Computed properties of MgCu6O7 (C2/m)

This crystal was derived from MgZn6O7 (C2/m; itself made from ZnO by substitution) by replacing Zn by Cu.

The geometry is from PBEsol (VASP, 520 eV cutoff) under symmetry constraints. Single-point runs followed with r2SCAN (VASP). Values from the machine-learned potential MACE-MPA-0 follow a separate relaxation.

Computing times, on virtual CPUs of a shared server
Method | k-points | One run
PBEsol (VASP) | 10×10×5 | 6 min on 16 CPUs
r2SCAN (VASP) | 10×10×5 | 19 min on 16 CPUs
MACE-MPA-0 | n/a | under 1 s on 1 CPU
One run is the wall time to compute the 14-atom cell from scratch, at fixed geometry with those k-points, plus any analysis of its bands, orbitals and charges, which differs between methods.

A machine-learned potential finds that this structure, once disturbed, distorts and gains at least 85 meV per atom. The density of states is a broadened average over interpolated bands, and can be 20% or more from the value at the Fermi level itself. PBEsol often misses the gap of magnetic compounds like this one. The spins were started parallel, and another order may lie lower.

The crystal is monoclinic (C2/m). Its primitive cell in fractional coordinates:
a, b, c = 2.979, 6.575, 7.243 Å; α, β, γ = 111.17°, 90°, 103.09°
O 0.1422 0.2844 0.4276
O 0.4291 0.8582 0.2893
O 0.7137 0.4274 0.1426
O 0 0 0
O 0.2863 0.5726 0.8574
O 0.5709 0.1418 0.7107
O 0.8578 0.7156 0.5724
Mg 0 0 0.5
Cu 0.2856 0.5712 0.3571
Cu 0.5708 0.1417 0.2144
Cu 0.857 0.714 0.0708
Cu 0.143 0.286 0.9292
Cu 0.4292 0.8583 0.7856
Cu 0.7144 0.4288 0.6429

At 0 K, MACE-MPA-0 finds it unstable, with imaginary vibration at the zone centre (down to 200i cm⁻¹).

Formation energy (eV/atom): PBEsol gives −0.821, MACE-MPA-0 gives −0.861
Spin moment per atom (μB): PBEsol gives 0.08, r2SCAN gives 0.27
Volume per atom (Å³): PBEsol gives 9.17, MACE-MPA-0 gives 9.56
Density of states within 0.4 eV of E_F (states/eV per atom): PBEsol gives 0.68, r2SCAN gives 0.57

It has no band gap in PBEsol, and the states at the Fermi level are mainly Cu d and O p.